Relaxed structures: SrZnO2

In SrZnO2, a fraction x of the Sr atoms was replaced by Ca. Every composition used one cell of 16 atoms with 4 of these sites, and the atoms and the lattice relaxed.

SrZnO2 (Pnma), relaxed in r2SCAN (VASP):
{"group": "Pnma", "cell": {"a": 5.831, "b": 3.343, "c": 11.348}, "sites": [["O", "4c", 0.052, 0.25, 0.2582], ["O", "4c", 0.2391, 0.75, 0.0411], ["Sr", "4c", 0.1894, 0.25, 0.8686], ["Zn", "4c", 0.203, 0.75, 0.6307]]}

Sr3CaZn4O8 (Pm), relaxed in PBEsol (VASP):
{"group": "Pm", "cell": {"a": 5.763, "b": 3.29, "c": 11.136, "beta": 90.95}, "sites": [["Ca", "1a", 0.6597, 0, 0.6359], ["O", "1a", 0.0656, 0, 0.2616], ["O", "1a", 0.2684, 0, 0.5369], ["O", "1a", 0.5696, 0, 0.2437], ["O", "1a", 0.7601, 0, 0.9606], ["O", "1b", 0.2424, 0.5, 0.037], ["O", "1b", 0.436, 0.5, 0.7525], ["O", "1b", 0.7458, 0.5, 0.4732], ["O", "1b", 0.9233, 0.5, 0.7343], ["Sr", "1a", 0.1753, 0, 0.8625], ["Sr", "1b", 0.3341, 0.5, 0.3676], ["Sr", "1b", 0.8237, 0.5, 0.134], ["Zn", "1a", 0.3111, 0, 0.1284], ["Zn", "1a", 0.8209, 0, 0.3808], ["Zn", "1b", 0.175, 0.5, 0.6214], ["Zn", "1b", 0.6889, 0.5, 0.8696]]}

SrCaZn2O4 (Pmn21), relaxed in PBEsol (VASP):
{"group": "Pmn2_1", "cell": {"a": 3.253, "b": 5.698, "c": 10.942}, "sites": [["Ca", "2a", 0, 0.892, 0.8605], ["O", "2a", 0, 0.3327, 0.2455], ["O", "2a", 0, 0.5079, 0.9674], ["O", "2a", 0, 0.8498, 0.2619], ["O", "2a", 0, 0.9947, 0.5242], ["Sr", "2a", 0, 0.3977, 0.639], ["Zn", "2a", 0, 0.0936, 0.1178], ["Zn", "2a", 0, 0.6019, 0.3836]]}

SrCa3Zn4O8 (Pm), relaxed in PBEsol (VASP):
{"group": "Pm", "cell": {"a": 5.617, "b": 3.219, "c": 10.804, "beta": 90.11}, "sites": [["Ca", "1a", 0.3725, 0, 0.646], ["Ca", "1a", 0.8727, 0, 0.8574], ["Ca", "1b", 0.1268, 0.5, 0.1379], ["O", "1a", 0.251, 0, 0.9784], ["O", "1a", 0.3876, 0, 0.2372], ["O", "1a", 0.7488, 0, 0.5304], ["O", "1a", 0.9023, 0, 0.2513], ["O", "1b", 0.1076, 0.5, 0.7467], ["O", "1b", 0.2339, 0.5, 0.4812], ["O", "1b", 0.6052, 0.5, 0.7582], ["O", "1b", 0.7488, 0.5, 0.0194], ["Sr", "1b", 0.6343, 0.5, 0.3598], ["Zn", "1a", 0.1386, 0, 0.3848], ["Zn", "1a", 0.6292, 0, 0.1074], ["Zn", "1b", 0.3685, 0.5, 0.8895], ["Zn", "1b", 0.8721, 0.5, 0.6144]]}

CaZnO2 (Pnma), relaxed in r2SCAN (VASP):
{"group": "Pnma", "cell": {"a": 5.59, "b": 3.193, "c": 10.737}, "sites": [["Ca", "4c", 0.1248, 0.25, 0.8585], ["O", "4c", 0.1093, 0.25, 0.2552], ["O", "4c", 0.2462, 0.25, 0.5196], ["Zn", "4c", 0.1283, 0.75, 0.6113]]}

CaZnO2 (Pnma), relaxed in PBEsol (VASP):
{"group": "Pnma", "cell": {"a": 5.553, "b": 3.18, "c": 10.69}, "sites": [["Ca", "4c", 0.1214, 0.25, 0.8574], ["O", "4c", 0.1129, 0.25, 0.2548], ["O", "4c", 0.2459, 0.25, 0.5179], ["Zn", "4c", 0.1231, 0.75, 0.6095]]}
